Relaxed structures: SrAg3Ga9

One point defect at a time was put into SrAg3Ga9: Ga vacancy (site 4 of 5); Ga vacancy (site 5 of 5). The perfect cell has 26 atoms. Its lattice was held, and the atoms relaxed.

SrAg3Ga9 (P-1), relaxed in r2SCAN:
{"group": "P-1", "cell": {"a": 5.789, "b": 7.084, "c": 7.093, "alpha": 80.82, "beta": 66.29, "gamma": 67.01}, "sites": [["Ag", "1b", 0, 0, 0.5], ["Ag", "1e", 0.5, 0.5, 0], ["Ag", "1f", 0.5, 0, 0.5], ["Ga", "1c", 0, 0.5, 0], ["Ga", "2i", 0.0015, 0.645, 0.3584], ["Ga", "2i", 0.2856, 0.2153, 0.2135], ["Ga", "2i", 0.3641, 0.6443, 0.6416], ["Ga", "2i", 0.4975, 0.7845, 0.215], ["Sr", "1a", 0, 0, 0]]}

A neutral Ga vacancy (site 5 of 5) in SrAg3Ga9 (P-1), 26-atom cell, relaxed in r2SCAN:
25
Lattice="2.9921 0.0191 6.536 2.9163 6.5033 0.0235 -8.5861 -0.0178 6.4816" pbc="T T T"
Ga 0.131 2.307 2.311
Ga 2.741 4.199 2.327
Ga -1.369 0.211 3.321
Ag -1.217 6.459 3.361
Ga 2.675 2.306 4.202
Ga 0.057 4.137 4.202
Ga -2.931 4.91 4.89
Ga 2.855 4.997 5.047
Ga -5.571 1.266 5.166
Ga 0.149 1.395 5.188
Ag -1.397 3.292 6.349
Sr -2.759 0.07 6.492
Ag -4.248 3.258 6.721
Ag 1.506 3.366 6.75
Ga -5.855 1.411 7.9
Ga -2.672 5.173 7.876
Ga 0.101 1.424 7.957
Ga 3.149 5.12 7.972
Ga -2.364 2.334 8.85
Ga -0.142 4.217 8.869
Ga -4.151 0.333 9.713
Ag -4.112 6.269 9.861
Ga -2.475 4.116 10.715
Ag -4.177 3.185 12.784
Sr -2.675 6.479 13.022

A neutral Ga vacancy (site 5 of 5) in SrAg3Ga9 (P-1), 26-atom cell, relaxed in PBEsol:
25
Lattice="2.9401 0.017 6.5229 2.8538 6.5051 0.0268 -8.405 -0.0131 6.454" pbc="T T T"
Ga 0.011 2.32 2.307
Ga 2.803 4.239 2.353
Ag -4.157 0.031 3.271
Ga -1.397 0.093 3.34
Ga 2.875 2.344 4.21
Ga -0.043 4.15 4.181
Ga -2.825 4.767 4.84
Ga -5.503 1.319 5.127
Ga 2.98 5.093 5.099
Ga 0.09 1.393 5.173
Sr -2.724 0.05 6.463
Ag -1.332 3.283 6.462
Ag 1.513 3.331 6.476
Sr -5.536 6.483 6.477
Ag -4.157 3.272 6.605
Ga -2.664 5.181 7.84
Ga -5.59 1.417 7.884
Ga 2.975 5.144 7.925
Ga 0.16 1.455 7.971
Ga -2.528 2.353 8.813
Ga 0.13 4.107 8.815
Ga -4.059 0.091 9.734
Ag -4.037 6.494 9.792
Ga -2.599 4.139 10.692
Ag -4.057 3.217 12.951
